Relaxed structures: Sc3AlN4

In Sc3AlN4, every Al atom was replaced by Ga or In. Each began in the structure of Sc3AlN4, and the atoms and the lattice relaxed within its symmetry.

Sc3InN4 (R-3m), relaxed in r2SCAN (VASP):
{"group": "R-3m", "cell": {"a": 3.227, "c": 31.341}, "sites": [["In", "3a", 0, 0, 0], ["N", "6c", 0, 0, 0.1253], ["N", "6c", 0, 0, 0.3771], ["Sc", "3b", 0, 0, 0.5], ["Sc", "6c", 0, 0, 0.2495]]}
